Relaxed structures: SrSnSe2

In SrSnSe2, every Sn atom was replaced by Ge or Pb. Each began in the structure of SrSnSe2, and the atoms and the lattice relaxed within its symmetry.

SrSnSe2 (Cm), relaxed in r2SCAN-L (VASP):
{"group": "Cm", "cell": {"a": 6.231, "b": 6.176, "c": 6.226, "beta": 90.08}, "sites": [["Se", "2a", 0.0296, 0, 0.4958], ["Se", "2a", 0.4963, 0, 0.0271], ["Sn", "2a", 0.4786, 0, 0.4777], ["Sr", "2a", 0.4983, 0.5, 0.9985]]}

SrSnSe2 (Cm), relaxed in LAK (VASP):
{"group": "Cm", "cell": {"a": 6.355, "b": 6.282, "c": 6.343, "beta": 90.65}, "sites": [["Se", "2a", 0.0337, 0, 0.5044], ["Se", "2a", 0.4973, 0, 0.9682], ["Sn", "2a", 0.4713, 0, 0.5274], ["Sr", "2a", 0.0005, 0, 0.0009]]}

SrSnSe2 (Cm), relaxed in r2SCAN0 (VASP):
{"group": "Cm", "cell": {"a": 6.218, "b": 6.159, "c": 6.229, "beta": 90.47}, "sites": [["Se", "2a", 0.034, 0, 0.4936], ["Se", "2a", 0.4946, 0, 0.0337], ["Sn", "2a", 0.4775, 0, 0.4746], ["Sr", "2a", 0.4967, 0.5, 0.9972]]}

SrGeSe2 (Cm), unstable to distortion according to a learned potential, relaxed in PBEsol (Quantum ESPRESSO):
{"group": "Cm", "cell": {"a": 6.048, "b": 5.948, "c": 6.058, "beta": 90.59}, "sites": [["Ge", "2a", 0.4685, 0, 0.4642], ["Se", "2a", 0.0456, 0, 0.4955], ["Se", "2a", 0.4933, 0, 0.0415], ["Sr", "2a", 0.4953, 0.5, 0.9979]]}

SrGeSe2 (Cm), unstable to distortion according to a learned potential, relaxed in r2SCAN (VASP):
{"group": "Cm", "cell": {"a": 6.158, "b": 6.06, "c": 6.16, "beta": 90.47}, "sites": [["Ge", "2a", 0.4613, 0, 0.5411], ["Se", "2a", 0.0508, 0, 0.5048], ["Se", "2a", 0.4936, 0, 0.954], ["Sr", "2a", 0.4971, 0.5, 0.001]]}

SrGeSe2 (Cm), unstable to distortion according to a learned potential, relaxed in LDA (GPAW):
{"group": "Cm", "cell": {"a": 5.979, "b": 5.888, "c": 5.987, "beta": 91.25}, "sites": [["Ge", "2a", 0.4718, 0, 0.4666], ["Se", "2a", 0.0461, 0, 0.4953], ["Se", "2a", 0.492, 0, 0.0412], ["Sr", "2a", 0.4929, 0.5, 0.9959]]}

SrGeSe2 (Cm), unstable to distortion according to a learned potential, relaxed in r2SCAN-L (VASP):
{"group": "Cm", "cell": {"a": 6.154, "b": 6.066, "c": 6.148, "beta": 91.25}, "sites": [["Ge", "2a", 0.4593, 0, 0.5406], ["Se", "2a", 0.0461, 0, 0.5035], ["Se", "2a", 0.4967, 0, 0.9575], ["Sr", "2a", 0.0007, 0, 0.9992]]}

SrGeSe2 (Cm), unstable to distortion according to a learned potential, relaxed in LAK (VASP):
{"group": "Cm", "cell": {"a": 6.255, "b": 6.173, "c": 6.24, "beta": 91.81}, "sites": [["Ge", "2a", 0.4557, 0, 0.5431], ["Se", "2a", 0.0492, 0, 0.5033], ["Se", "2a", 0.4965, 0, 0.9556], ["Sr", "2a", 0.0014, 0, 0.9989]]}

SrGeSe2 (Cm), unstable to distortion according to a learned potential, relaxed in r2SCAN0 (VASP):
{"group": "Cm", "cell": {"a": 6.133, "b": 6.052, "c": 6.135, "beta": 90.03}, "sites": [["Ge", "2a", 0.462, 0, 0.5405], ["Se", "2a", 0.0541, 0, 0.5065], ["Se", "2a", 0.4918, 0, 0.9509], ["Sr", "2a", 0.495, 0.5, 0.003]]}

SrGeSe2 (Cm), unstable to distortion according to a learned potential, relaxed in vdW-DF-C09 (SIESTA):
{"group": "Cm", "cell": {"a": 6.069, "b": 5.985, "c": 6.069, "beta": 90.21}, "sites": [["Ge", "2a", 0.4706, 0, 0.4676], ["Se", "2a", 0.0399, 0, 0.4976], ["Se", "2a", 0.4955, 0, 0.0345], ["Sr", "2a", 0.4969, 0.5, 0.9994]]}

SrPbSe2 (P4/mmm), relaxed in LDA (GPAW):
{"group": "P4/mmm", "cell": {"a": 4.305, "c": 6.076}, "sites": [["Pb", "1d", 0.5, 0.5, 0.5], ["Se", "1b", 0, 0, 0.5], ["Se", "1c", 0.5, 0.5, 0], ["Sr", "1a", 0, 0, 0]]}

SrPbSe2 (P4/mmm), relaxed in r2SCAN-L (VASP):
{"group": "P4/mmm", "cell": {"a": 4.405, "c": 6.221}, "sites": [["Pb", "1d", 0.5, 0.5, 0.5], ["Se", "1b", 0, 0, 0.5], ["Se", "1c", 0.5, 0.5, 0], ["Sr", "1a", 0, 0, 0]]}

SrPbSe2 (P4/mmm), relaxed in LAK (VASP):
{"group": "P4/mmm", "cell": {"a": 4.467, "c": 6.309}, "sites": [["Pb", "1d", 0.5, 0.5, 0.5], ["Se", "1b", 0, 0, 0.5], ["Se", "1c", 0.5, 0.5, 0], ["Sr", "1a", 0, 0, 0]]}

SrPbSe2 (P4/mmm), relaxed in r2SCAN0 (VASP):
{"group": "P4/mmm", "cell": {"a": 4.389, "c": 6.201}, "sites": [["Pb", "1d", 0.5, 0.5, 0.5], ["Se", "1b", 0, 0, 0.5], ["Se", "1c", 0.5, 0.5, 0], ["Sr", "1a", 0, 0, 0]]}

SrPbSe2 (P4/mmm), relaxed in vdW-DF-C09 (SIESTA):
{"group": "P4/mmm", "cell": {"a": 4.368, "c": 6.169}, "sites": [["Pb", "1d", 0.5, 0.5, 0.5], ["Se", "1b", 0, 0, 0.5], ["Se", "1c", 0.5, 0.5, 0], ["Sr", "1a", 0, 0, 0]]}

SrPbSe2 (C2/m), held on the lattice of SrSnSe2, relaxed in HSE06 (VASP):
{"group": "C2/m", "cell": {"a": 6.221, "b": 6.165, "c": 6.229, "beta": 90.12}, "sites": [["Pb", "2b", 0, 0.5, 0], ["Se", "2a", 0, 0, 0], ["Se", "2d", 0, 0.5, 0.5], ["Sr", "2c", 0, 0, 0.5]]}

SrPbSe2 (C2/m), held on the lattice of SrSnSe2, relaxed in PBEsol (Quantum ESPRESSO):
{"group": "C2/m", "cell": {"a": 6.116, "b": 6.082, "c": 6.095, "beta": 90.11}, "sites": [["Pb", "2b", 0, 0.5, 0], ["Se", "2a", 0, 0, 0], ["Se", "2d", 0, 0.5, 0.5], ["Sr", "2c", 0, 0, 0.5]]}

SrPbSe2 (C2/m), held on the lattice of SrSnSe2, relaxed in r2SCAN (VASP):
{"group": "C2/m", "cell": {"a": 6.237, "b": 6.173, "c": 6.232, "beta": 90.15}, "sites": [["Pb", "2b", 0, 0.5, 0], ["Se", "2a", 0, 0, 0], ["Se", "2d", 0, 0.5, 0.5], ["Sr", "2c", 0, 0, 0.5]]}

SrPbSe2 (C2/m), held on the lattice of SrSnSe2, relaxed in LDA (GPAW):
{"group": "C2/m", "cell": {"a": 6.055, "b": 6.025, "c": 6.032, "beta": 90.12}, "sites": [["Pb", "2b", 0, 0.5, 0], ["Se", "2a", 0, 0, 0], ["Se", "2d", 0, 0.5, 0.5], ["Sr", "2c", 0, 0, 0.5]]}

SrPbSe2 (C2/m), held on the lattice of SrSnSe2, relaxed in r2SCAN-L (VASP):
{"group": "C2/m", "cell": {"a": 6.231, "b": 6.176, "c": 6.227, "beta": 90.09}, "sites": [["Pb", "2b", 0, 0.5, 0], ["Se", "2a", 0, 0, 0], ["Se", "2d", 0, 0.5, 0.5], ["Sr", "2c", 0, 0, 0.5]]}

SrPbSe2 (C2/m), held on the lattice of SrSnSe2, relaxed in vdW-DF-C09 (SIESTA):
{"group": "C2/m", "cell": {"a": 6.134, "b": 6.119, "c": 6.112, "beta": 90.01}, "sites": [["Pb", "2b", 0, 0.5, 0], ["Se", "2a", 0, 0, 0], ["Se", "2d", 0, 0.5, 0.5], ["Sr", "2c", 0, 0, 0.5]]}
